Relaxed structures from a DFT study of Zn on Si's site in SiC (F-43m); neutral

They can include metastable forms, forms that only their symmetry keeps from distorting, and reference structures, such as a clean host or a free molecule. Many lattices were held, and may come from another functional.

A supercell with the defect (32 C, 31 Si and 1 Zn atoms, net moment 2 μB), relaxed in r2SCAN:
64
Lattice="0 8.7081 0 -8.7081 0 0 0 0 8.7081" pbc="T T T"
Si -4.354 0.001 0
Zn 0 0.001 0.001
Si -2.183 2.184 0.002
Si -4.354 4.355 0
Si 0 4.355 0
Si -6.525 6.526 0.002
C -3.268 1.09 1.09
C -5.432 3.277 1.092
C -1.09 3.268 1.09
C -7.619 5.441 1.09
C -3.276 5.433 1.092
C -5.441 7.619 1.09
C -7.531 1.178 1.177
C -1.177 7.532 1.177
Si -2.183 0.003 2.184
Si -4.354 2.178 2.178
Si -0.002 2.184 2.183
Si -6.531 4.355 2.178
Si -2.178 4.355 2.178
Si -8.706 6.526 2.184
Si -4.354 6.531 2.178
Si -6.525 8.707 2.184
C -5.432 1.093 3.276
C -1.09 1.09 3.268
C -7.616 3.277 3.276
C -3.266 3.267 3.266
C -5.442 5.443 3.266
C -1.092 5.433 3.276
C -7.619 7.619 3.268
C -3.276 7.617 3.276
Si -4.354 0.001 4.354
Si 0 0.001 4.354
Si -6.531 2.178 4.354
Si -2.178 2.178 4.354
Si -4.354 4.355 4.354
Si 0 4.355 4.354
Si -6.531 6.531 4.354
Si -2.178 6.531 4.354
C -7.619 1.09 5.441
C -3.276 1.093 5.433
C -5.442 3.267 5.442
C -1.092 3.277 5.433
C -7.616 5.433 5.433
C -3.266 5.443 5.442
C -5.432 7.617 5.433
C -1.09 7.619 5.441
Si -6.525 0.003 6.525
Si -8.706 2.184 6.525
Si -4.354 2.178 6.531
Si -6.531 4.355 6.531
Si -2.178 4.355 6.531
Si -4.354 6.531 6.531
Si -0.002 6.526 6.525
Si -2.183 8.707 6.525
C -1.177 1.178 7.532
C -7.531 7.532 7.532
C -5.441 1.09 7.619
C -7.619 3.268 7.619
C -3.276 3.277 7.616
C -5.432 5.433 7.616
C -1.09 5.441 7.619
C -3.268 7.619 7.619
Si -6.525 2.184 8.707
Si -2.183 6.526 8.707

A supercell with the defect (108 C, 107 Si and 1 Zn atoms, net moment 2 μB), relaxed in r2SCAN:
216
Lattice="0 13.0622 0 -13.0622 0 0 0 0 13.0622" pbc="T T T"
Si -6.53 2.178 -0.001
Si -2.183 2.182 0.011
Si -4.358 4.359 0.005
Si -10.885 6.532 -0.001
Si -6.531 6.531 0.003
Si -2.178 6.532 0.001
Si -8.703 8.704 0.005
Si -4.361 8.701 0.004
Si -0.001 8.711 0.001
Si -10.881 10.879 0.011
Si -6.53 10.885 0.001
Si -2.186 10.876 0.026
Zn -0.035 13.027 0.036
Si -4.351 13.061 0.001
C -7.619 1.089 1.088
C -3.265 1.084 1.093
C -9.778 3.284 1.088
C -5.443 3.265 1.09
C -1.09 3.27 1.09
C -11.974 5.443 1.088
C -7.616 5.446 1.09
C -3.267 5.444 1.09
C -9.797 7.619 1.09
C -5.449 7.614 1.091
C -1.09 7.62 1.09
C -11.978 9.797 1.093
C -7.618 9.795 1.09
C -3.287 9.776 1.092
C -9.793 11.972 1.09
C -5.443 11.972 1.09
C -11.872 1.191 1.164
C -1.171 11.892 1.17
Si -6.53 -0.001 2.178
Si -8.705 2.18 2.175
Si -4.353 2.173 2.178
Si -0.011 2.182 2.183
Si -10.882 4.357 2.175
Si -6.531 4.355 2.178
Si -2.18 4.356 2.18
Si -8.708 6.532 2.178
Si -4.357 6.531 2.18
Si -0.001 6.532 2.178
Si -10.889 8.709 2.178
Si -6.531 8.706 2.18
Si -2.182 8.706 2.182
Si -8.706 10.883 2.18
Si -4.357 10.88 2.182
Si -0.026 10.877 2.186
Si -2.186 13.037 2.185
Si -10.881 13.051 2.183
C -9.787 1.092 3.274
C -5.444 1.088 3.268
C -1.093 1.084 3.265
C -11.97 3.275 3.274
C -7.618 3.267 3.267
C -3.266 3.265 3.266
C -9.795 5.444 3.267
C -5.444 5.441 3.267
C -1.09 5.444 3.267
C -11.974 7.618 3.268
C -7.621 7.618 3.267
C -3.27 7.615 3.27
C -9.797 9.796 3.266
C -5.447 9.792 3.27
C -1.092 9.776 3.286
C -11.978 11.97 3.265
C -7.618 11.972 3.267
C -3.286 11.97 3.286
Si -10.885 2.177 4.356
Si -6.53 2.177 4.354
Si -2.178 2.173 4.353
Si -8.708 4.355 4.353
Si -4.355 4.353 4.355
Si -0.005 4.359 4.358
Si -10.885 6.532 4.354
Si -6.532 6.53 4.355
Si -2.18 6.531 4.357
Si -8.709 8.708 4.355
Si -4.356 8.706 4.356
Si -0.004 8.701 4.361
Si -10.889 10.884 4.353
Si -6.532 10.883 4.357
Si -2.182 10.88 4.357
Si -8.703 13.057 4.358
Si -4.361 13.058 4.361
Si -0.001 13.061 4.351
C -11.974 1.088 5.442
C -7.618 1.09 5.444
C -3.268 1.088 5.444
C -9.795 3.267 5.442
C -5.443 3.265 5.443
C -1.09 3.265 5.443
C -11.972 5.445 5.444
C -7.62 5.442 5.443
C -3.267 5.441 5.444
C -9.797 7.619 5.443
C -5.445 7.617 5.445
C -1.091 7.614 5.449
C -11.974 9.794 5.444
C -7.621 9.795 5.444
C -3.27 9.792 5.447
C -9.797 11.972 5.443
C -5.449 11.972 5.449
C -1.09 11.972 5.443
Si -10.885 0.001 6.53
Si -2.178 -0.001 6.53
Si -8.706 2.179 6.529
Si -4.353 2.177 6.53
Si 0.001 2.178 6.53
Si -10.884 4.356 6.529
Si -6.53 4.354 6.53
Si -2.178 4.355 6.531
Si -8.708 6.532 6.53
Si -4.355 6.53 6.532
Si -0.003 6.531 6.531
Si -10.885 8.709 6.53
Si -6.532 8.707 6.532
Si -2.18 8.706 6.531
Si -8.708 10.884 6.531
Si -4.357 10.883 6.531
Si -0.001 10.885 6.53
Si -6.531 13.059 6.531
C -9.794 1.09 7.616
C -5.444 1.09 7.618
C -1.088 1.089 7.619
C -11.972 3.269 7.616
C -7.618 3.267 7.619
C -3.267 3.267 7.618
C -9.795 5.444 7.619
C -5.443 5.442 7.62
C -1.09 5.446 7.616
C -11.972 7.618 7.618
C -7.62 7.619 7.62
C -3.267 7.618 7.621
C -9.795 9.795 7.618
C -5.444 9.795 7.621
C -1.09 9.795 7.618
C -11.974 11.974 7.619
C -7.616 11.973 7.616
C -3.267 11.972 7.618
Si -13.061 0.002 8.707
Si -8.699 0.003 8.699
Si -10.881 2.181 8.702
Si -6.529 2.179 8.706
Si -2.175 2.18 8.705
Si -13.059 4.364 8.699
Si -8.706 4.356 8.706
Si -4.353 4.354 8.708
Si -10.884 6.533 8.706
Si -6.53 6.532 8.708
Si -2.178 6.532 8.708
Si -8.708 8.709 8.708
Si -4.355 8.708 8.709
Si -0.005 8.704 8.703
Si -10.882 10.887 8.705
Si -6.531 10.884 8.708
Si -2.18 10.883 8.706
Si -4.358 13.057 8.703
C -11.968 1.094 9.789
C -7.616 1.091 9.794
C -3.274 1.092 9.787
C -9.794 3.269 9.794
C -5.442 3.267 9.795
C -1.088 3.284 9.778
C -11.972 5.447 9.794
C -7.618 5.444 9.795
C -3.267 5.444 9.795
C -9.795 7.62 9.795
C -5.443 7.619 9.797
C -1.09 7.619 9.797
C -11.97 9.788 9.787
C -7.618 9.795 9.795
C -3.266 9.796 9.797
C -9.778 11.975 9.778
C -5.443 11.972 9.797
C -1.09 11.972 9.793
Si -10.867 0.01 10.867
Si -6.53 0.001 10.885
Si -13.052 2.195 10.867
Si -8.702 2.181 10.881
Si -4.356 2.177 10.885
Si -10.881 4.36 10.881
Si -6.529 4.356 10.884
Si -2.175 4.357 10.882
Si -8.706 6.533 10.884
Si -4.354 6.532 10.885
Si 0.001 6.532 10.885
Si -10.885 8.706 10.885
Si -6.53 8.709 10.885
Si -2.179 8.709 10.889
Si -8.705 10.887 10.882
Si -4.353 10.884 10.889
Si -0.011 10.879 10.881
Si -2.183 13.051 10.881
C -1.164 1.191 11.871
C -11.871 11.898 11.871
C -9.788 1.094 11.968
C -5.442 1.088 11.974
C -11.968 3.274 11.968
C -7.616 3.269 11.972
C -3.274 3.275 11.97
C -9.793 5.447 11.972
C -5.444 5.445 11.972
C -1.088 5.443 11.974
C -11.974 7.62 11.974
C -7.618 7.618 11.972
C -3.268 7.618 11.974
C -9.787 9.788 11.97
C -5.444 9.794 11.974
C -1.093 9.797 11.978
C -7.619 11.974 11.974
C -3.265 11.969 11.978
Si -8.707 0.002 13.061
Si -10.867 2.195 13.052
Si -13.061 4.355 13.061
Si -8.698 4.364 13.059

A supercell with the defect (32 C, 31 Si and 1 Zn atoms, net moment 2 μB), relaxed in HSE06:
64
Lattice="0 8.6873 0 -8.6873 0 0 0 0 8.6873" pbc="T T T"
Si -2.18 2.18 0.016
Si -4.34 4.347 0.011
Si -6.508 6.508 0.016
Si -2.177 6.51 0.025
Zn -0.041 8.647 0.041
C -3.259 1.081 1.091
C -5.419 3.269 1.088
C -1.09 3.261 1.09
C -7.607 5.428 1.091
C -3.273 5.414 1.09
C -5.426 7.598 1.09
C -7.495 1.192 1.168
C -1.174 7.514 1.174
Si -4.341 2.173 2.169
Si -0.016 2.18 2.18
Si -6.514 4.347 2.169
Si -2.176 4.348 2.176
Si -4.339 6.511 2.176
Si -0.025 6.51 2.177
Si -6.508 8.672 2.18
Si -2.177 8.662 2.177
C -5.422 1.09 3.266
C -1.091 1.081 3.259
C -7.598 3.265 3.266
C -3.26 3.256 3.26
C -5.432 5.427 3.26
C -1.09 5.414 3.273
C -7.607 7.596 3.259
C -3.273 7.598 3.273
Si -8.686 0.001 4.34
Si -6.513 2.175 4.341
Si -2.169 2.173 4.341
Si -4.343 4.344 4.343
Si -0.011 4.347 4.34
Si -6.514 6.518 4.341
Si -2.176 6.511 4.339
Si -4.34 8.676 4.34
C -7.599 1.088 5.424
C -3.266 1.09 5.422
C -5.43 3.258 5.43
C -1.088 3.269 5.419
C -7.598 5.422 5.422
C -3.26 5.427 5.432
C -5.419 7.599 5.419
C -1.09 7.598 5.426
Si -6.495 0.011 6.495
Si -8.676 2.193 6.495
Si -4.341 2.175 6.513
Si -6.513 4.346 6.513
Si -2.169 4.347 6.514
Si -4.341 6.518 6.514
Si -0.016 6.508 6.508
Si -2.18 8.672 6.508
C -1.168 1.192 7.495
C -7.495 7.52 7.495
C -5.424 1.088 7.599
C -7.599 3.263 7.599
C -3.266 3.265 7.598
C -5.422 5.422 7.598
C -1.091 5.428 7.607
C -3.259 7.596 7.607
Si -4.34 0.001 8.686
Si -6.495 2.193 8.676
Si -8.686 4.347 8.686

A supercell with the defect (32 C, 31 Si and 1 Zn atoms, net moment 2 μB), relaxed in PBEsol:
64
Lattice="0 8.7165 0 -8.7165 0 0 0 0 8.7165" pbc="T T T"
Si -2.183 2.181 0.012
Si -4.355 4.362 0.014
Si -6.536 6.534 0.012
Si -2.18 6.536 0.022
Zn -0.029 8.687 0.029
C -3.27 1.085 1.094
C -5.438 3.279 1.092
C -1.093 3.271 1.093
C -7.632 5.446 1.094
C -3.281 5.436 1.092
C -5.445 7.624 1.093
C -7.534 1.183 1.161
C -1.164 7.552 1.164
Si -4.356 2.18 2.176
Si -0.012 2.181 2.183
Si -6.537 4.36 2.176
Si -2.182 4.364 2.182
Si -4.353 6.535 2.182
Si -0.022 6.536 2.18
Si -6.536 8.704 2.183
Si -2.18 8.694 2.18
C -5.44 1.093 3.277
C -1.094 1.085 3.27
C -7.623 3.277 3.277
C -3.27 3.267 3.27
C -5.449 5.446 3.27
C -1.092 5.436 3.281
C -7.632 7.622 3.27
C -3.281 7.624 3.281
Si -8.715 0.002 4.356
Si -6.537 2.18 4.357
Si -2.176 2.18 4.356
Si -4.358 4.359 4.358
Si -0.014 4.362 4.355
Si -6.537 6.541 4.356
Si -2.182 6.535 4.353
Si -4.355 8.703 4.355
C -7.625 1.091 5.444
C -3.277 1.093 5.44
C -5.448 3.269 5.448
C -1.092 3.279 5.438
C -7.623 5.439 5.44
C -3.27 5.446 5.449
C -5.438 7.624 5.438
C -1.093 7.624 5.445
Si -6.524 0.007 6.524
Si -8.709 2.193 6.524
Si -4.357 2.18 6.537
Si -6.537 4.359 6.537
Si -2.176 4.36 6.537
Si -4.356 6.541 6.537
Si -0.012 6.534 6.536
Si -2.183 8.704 6.536
C -1.161 1.183 7.534
C -7.534 7.556 7.534
C -5.444 1.091 7.625
C -7.625 3.273 7.625
C -3.277 3.277 7.623
C -5.44 5.439 7.623
C -1.094 5.446 7.632
C -3.27 7.622 7.632
Si -4.356 0.002 8.715
Si -6.524 2.193 8.709
Si -8.715 4.36 8.715
